Relaxed structures from a DFT study of H on S's site in CdS (P63mc)

They can include metastable forms and reference structures, such as a clean host or a free molecule. Learned potentials proposed many of the starting structures, and made any amorphous part.

A periodic cell (Cd24HS23, net moment 1 μB), relaxed in DD-RSH-CAM:
48
Lattice="8.2872 0 -6.7361 -4.1436 7.1769 -6.7361 4.1436 7.1769 6.7361" pbc="T T T"
S 6.197 8.361 -7.805
S 4.157 4.758 -7.606
S 2.16 8.355 -7.583
Cd 6.238 5.994 -6.849
Cd 0.094 9.571 -6.784
Cd 4.207 2.379 -6.748
Cd 2.093 5.953 -6.745
Cd 4.228 9.541 -6.726
Cd 6.247 13.175 -6.735
S 6.192 6.026 -4.284
S 4.179 2.421 -4.207
S -2.019 5.888 -4.201
S 2.026 5.976 -4.198
S 8.305 9.539 -4.244
S 0.008 9.584 -4.245
S 4.165 9.606 -4.196
S 6.293 13.339 -4.184
H 7.624 2.866 -3.692
Cd -2.173 8.378 -3.719
Cd 6.355 1.432 -3.368
Cd 4.136 4.831 -3.416
Cd 2.073 8.38 -3.377
Cd 6.229 8.387 -3.361
Cd 8.283 11.946 -3.417
Cd -0.015 11.957 -3.361
Cd 4.23 12.033 -3.407
Cd 0.031 4.685 -3.267
Cd 8.125 4.692 -3.344
Cd 10.36 8.315 -3.341
S 2.209 1.097 -0.854
S 4.157 4.789 -0.865
S 4.205 11.892 -0.869
S 8.323 4.773 -0.814
S 2.076 8.316 -0.832
S 6.269 8.346 -0.828
S 10.476 8.4 -0.778
S 0.014 11.929 -0.822
S 0.021 4.625 -0.71
Cd -0.042 9.502 -0.074
Cd 2.064 5.927 0.033
Cd 6.232 5.951 0.002
Cd 4.164 9.511 -0.006
Cd 2.137 13.05 -0.005
Cd 0.208 2.209 0.235
S 6.224 5.952 2.538
S 4.158 9.497 2.539
S 1.97 5.878 2.59
Cd 6.266 8.35 3.346

A periodic cell (Cd24HS23, charge -1), relaxed in DD-RSH-CAM:
48
Lattice="8.2872 0 -6.7361 -4.1436 7.1769 -6.7361 4.1436 7.1769 6.7361" pbc="T T T"
Cd 5.828 8.407 -10.56
S 6.184 8.368 -7.852
S 4.182 4.739 -7.616
S 2.178 8.33 -7.65
Cd 6.278 5.998 -6.892
Cd 2.122 5.955 -6.764
Cd 0.101 9.519 -6.808
Cd 4.21 9.546 -6.764
Cd 4.23 2.354 -6.749
Cd 6.303 13.196 -6.694
Cd 8.469 2.058 -6.201
S 6.154 6.135 -4.328
S -0.075 9.508 -4.259
S 8.322 9.524 -4.263
S 4.275 2.348 -4.219
S -1.958 5.866 -4.191
S 2.063 5.921 -4.203
S 4.098 9.618 -4.216
S 6.31 13.298 -4.155
Cd 6.665 1.481 -3.504
Cd 4.207 4.766 -3.452
Cd 2.181 1.167 -3.393
Cd 2.015 8.341 -3.411
Cd 6.191 8.465 -3.381
Cd -0.03 11.879 -3.375
Cd 8.333 11.939 -3.438
Cd 4.219 12.041 -3.432
H 7.263 3.285 -3.309
Cd 8.107 4.895 -3.264
Cd 0.058 4.645 -3.233
S 2.177 1.111 -0.871
S 4.168 4.762 -0.883
S 2.068 8.284 -0.85
S 4.218 11.89 -0.885
S 6.266 8.352 -0.845
S 10.501 8.396 -0.807
S 0.045 11.922 -0.829
S 0.014 4.533 -0.679
S 8.357 4.832 -0.72
Cd -0.056 9.488 -0.1
Cd 2.042 5.871 0
Cd 6.214 5.956 0.01
Cd 4.15 9.508 -0.03
Cd 2.169 13.078 0.002
S 6.191 5.938 2.543
S 4.202 9.475 2.509
S 1.986 5.883 2.573
Cd 2.113 8.316 3.382
